Relaxed structures: Mo4IrRhCo2

In Mo4IrRhCo2, every Co atom was replaced by Ni or Cu. Each began in the structure of Mo4IrRhCo2, and the atoms and the lattice relaxed within its symmetry.

Mo4IrRhCo2 (P4/mmm), relaxed in r2SCAN (our DFT code):
{"group": "P4/mmm", "cell": {"a": 3.782, "c": 7.662}, "sites": [["Co", "1a", 0, 0, 0], ["Co", "1d", 0.5, 0.5, 0.5], ["Ir", "1c", 0.5, 0.5, 0], ["Mo", "4i", 0, 0.5, 0.2505], ["Rh", "1b", 0, 0, 0.5]]}

Mo4IrRhCo2 (P4/mmm), relaxed in PBEsol (our DFT code):
{"group": "P4/mmm", "cell": {"a": 3.765, "c": 7.619}, "sites": [["Co", "1a", 0, 0, 0], ["Co", "1d", 0.5, 0.5, 0.5], ["Ir", "1c", 0.5, 0.5, 0], ["Mo", "4i", 0, 0.5, 0.2506], ["Rh", "1b", 0, 0, 0.5]]}

Mo4IrRhCo2 (P4/mmm), relaxed in LDA (VASP):
{"group": "P4/mmm", "cell": {"a": 3.744, "c": 7.575}, "sites": [["Co", "1a", 0, 0, 0], ["Co", "1d", 0.5, 0.5, 0.5], ["Ir", "1c", 0.5, 0.5, 0], ["Mo", "4i", 0, 0.5, 0.2509], ["Rh", "1b", 0, 0, 0.5]]}

Mo4IrRhCo2 (P4/mmm), relaxed in mBEEF (VASP):
{"group": "P4/mmm", "cell": {"a": 3.757, "c": 7.618}, "sites": [["Co", "1a", 0, 0, 0], ["Co", "1d", 0.5, 0.5, 0.5], ["Ir", "1c", 0.5, 0.5, 0], ["Mo", "4i", 0, 0.5, 0.2498], ["Rh", "1b", 0, 0, 0.5]]}

Mo4IrRhCo2 (P4/mmm), relaxed in HSE06 (our DFT code):
{"group": "P4/mmm", "cell": {"a": 3.76, "c": 7.629}, "sites": [["Co", "1a", 0, 0, 0], ["Co", "1d", 0.5, 0.5, 0.5], ["Ir", "1c", 0.5, 0.5, 0], ["Mo", "4i", 0, 0.5, 0.2505], ["Rh", "1b", 0, 0, 0.5]]}

Mo4IrRhCo2 (P4/mmm), relaxed in HSEsol (our DFT code):
{"group": "P4/mmm", "cell": {"a": 3.736, "c": 7.572}, "sites": [["Co", "1a", 0, 0, 0], ["Co", "1d", 0.5, 0.5, 0.5], ["Ir", "1c", 0.5, 0.5, 0], ["Mo", "4i", 0, 0.5, 0.2507], ["Rh", "1b", 0, 0, 0.5]]}

Mo4IrRhNi2 (P4/mmm), relaxed in PBEsol (our DFT code):
{"group": "P4/mmm", "cell": {"a": 3.736, "c": 7.803}, "sites": [["Ir", "1c", 0.5, 0.5, 0], ["Mo", "4i", 0, 0.5, 0.2507], ["Ni", "1a", 0, 0, 0], ["Ni", "1d", 0.5, 0.5, 0.5], ["Rh", "1b", 0, 0, 0.5]]}

Mo4IrRhNi2 (P4/mmm), relaxed in LDA (VASP):
{"group": "P4/mmm", "cell": {"a": 3.715, "c": 7.759}, "sites": [["Ir", "1c", 0.5, 0.5, 0], ["Mo", "4i", 0, 0.5, 0.2512], ["Ni", "1a", 0, 0, 0], ["Ni", "1d", 0.5, 0.5, 0.5], ["Rh", "1b", 0, 0, 0.5]]}

Mo4IrRhNi2 (P4/mmm), relaxed in HSE06 (our DFT code):
{"group": "P4/mmm", "cell": {"a": 3.714, "c": 7.889}, "sites": [["Ir", "1c", 0.5, 0.5, 0], ["Mo", "4i", 0, 0.5, 0.251], ["Ni", "1a", 0, 0, 0], ["Ni", "1d", 0.5, 0.5, 0.5], ["Rh", "1b", 0, 0, 0.5]]}

Mo4IrRhNi2 (P4/mmm), relaxed in HSEsol (our DFT code):
{"group": "P4/mmm", "cell": {"a": 3.689, "c": 7.833}, "sites": [["Ir", "1c", 0.5, 0.5, 0], ["Mo", "4i", 0, 0.5, 0.2511], ["Ni", "1a", 0, 0, 0], ["Ni", "1d", 0.5, 0.5, 0.5], ["Rh", "1b", 0, 0, 0.5]]}

Mo4IrRhCu2 (P4/mmm), relaxed in PBEsol (our DFT code):
{"group": "P4/mmm", "cell": {"a": 3.702, "c": 8.118}, "sites": [["Cu", "1a", 0, 0, 0], ["Cu", "1d", 0.5, 0.5, 0.5], ["Ir", "1c", 0.5, 0.5, 0], ["Mo", "4i", 0, 0.5, 0.2503], ["Rh", "1b", 0, 0, 0.5]]}

Mo4IrRhCu2 (P4/mmm), relaxed in LDA (VASP):
{"group": "P4/mmm", "cell": {"a": 3.679, "c": 8.082}, "sites": [["Cu", "1a", 0, 0, 0], ["Cu", "1d", 0.5, 0.5, 0.5], ["Ir", "1c", 0.5, 0.5, 0], ["Mo", "4i", 0, 0.5, 0.2507], ["Rh", "1b", 0, 0, 0.5]]}

Mo4IrRhCu2 (P4/mmm), relaxed in mBEEF (VASP):
{"group": "P4/mmm", "cell": {"a": 3.695, "c": 8.116}, "sites": [["Cu", "1a", 0, 0, 0], ["Cu", "1d", 0.5, 0.5, 0.5], ["Ir", "1c", 0.5, 0.5, 0], ["Mo", "4i", 0, 0.5, 0.2492], ["Rh", "1b", 0, 0, 0.5]]}

Mo4IrRhCu2 (P4/mmm), relaxed in HSE06 (our DFT code):
{"group": "P4/mmm", "cell": {"a": 3.685, "c": 8.235}, "sites": [["Cu", "1a", 0, 0, 0], ["Cu", "1d", 0.5, 0.5, 0.5], ["Ir", "1c", 0.5, 0.5, 0], ["Mo", "4i", 0, 0.5, 0.2498], ["Rh", "1b", 0, 0, 0.5]]}

Mo4IrRhCu2 (P4/mmm), relaxed in HSEsol (our DFT code):
{"group": "P4/mmm", "cell": {"a": 3.659, "c": 8.174}, "sites": [["Cu", "1a", 0, 0, 0], ["Cu", "1d", 0.5, 0.5, 0.5], ["Ir", "1c", 0.5, 0.5, 0], ["Mo", "4i", 0, 0.5, 0.25], ["Rh", "1b", 0, 0, 0.5]]}
